Crystal record: In5PAs3Sb (Imm2)

The starting structure is that of InAs (F-43m), with 1/5 of the As replaced by Sb and 1/5 of the As replaced by P in one ordered arrangement.

Method
The geometry is from r2SCAN (our DFT code, 500 eV cutoff) under symmetry constraints. Single-point runs followed with the hybrid HSE06 (our DFT code). Values from PBEsol (our DFT code) follow a separate relaxation.

Computing times, on virtual CPUs of a shared AMD EPYC server
Method | k-points | One run
r2SCAN (our DFT code) | 6×6×6 | 2.7 min on 1 CPU
r2SCAN (VASP) | 6×6×6 | not given
PBEsol (our DFT code) | 6×6×6 | 1.9 min on 1 CPU
r2SCAN+SOC (our DFT code) | 6×6×6 | 2 min on 4 CPUs
TM (VASP) | 6×6×6 | not given
HSE06 (our DFT code) | 4×4×4 | 1.7 min on 4 CPUs
HSEsol (our DFT code) | 4×4×4 | 1.8 min on 4 CPUs
One run is the wall time to compute the 10-atom cell from scratch, at fixed geometry with those k-points, plus any analysis of its bands, orbitals and charges, which differs between methods. Semilocal runs correct the energies, forces and stresses of HSE06 (our DFT code) and HSEsol (our DFT code) for a coarse k-mesh, and a single run's time leaves them out.

Spin-orbit coupling is left out of the properties listed below, though the crystal holds Sb. The formation energy's elemental references include orthorhombic P. The HSE06 k-mesh is coarse, which can put its gap about 0.1 eV off.

Structure
data_In5PAs3Sb
_symmetry_space_group_name_H-M 'Imm2'
_symmetry_Int_Tables_number 44
_cell_length_a 4.36
_cell_length_b 4.36
_cell_length_c 30.702
_cell_angle_alpha 90
_cell_angle_beta 90
_cell_angle_gamma 90
loop_
_atom_site_label
_atom_site_fract_x
_atom_site_fract_y
_atom_site_fract_z
P1 0 0 0.7985
As1 0 0 0.6051
As2 0 0 0.2035
As3 0 0 0.3936
In1 0.5 0 0.0557
In2 0 0.5 0.1544
In3 0.5 0 0.2526
In4 0 0.5 0.3444
In5 0.5 0 0.4429
Sb1 0 0 0.9993

Properties
Property | Method and value
Band gap (eV) | r2SCAN gives 0.04, HSE06 gives 0.31, PBEsol gives 0.00
Formation energy (eV/atom) | r2SCAN gives −0.338, PBEsol gives −0.154
Volume per atom (Å³) | r2SCAN gives 29.18, PBEsol gives 28.82
Bulk modulus (GPa) | PBEsol gives 54

The r2SCAN gap is so narrow that the bands may be crossed or inverted.

Stability
At 0 K, PBEsol finds no imaginary vibration at the zone centre.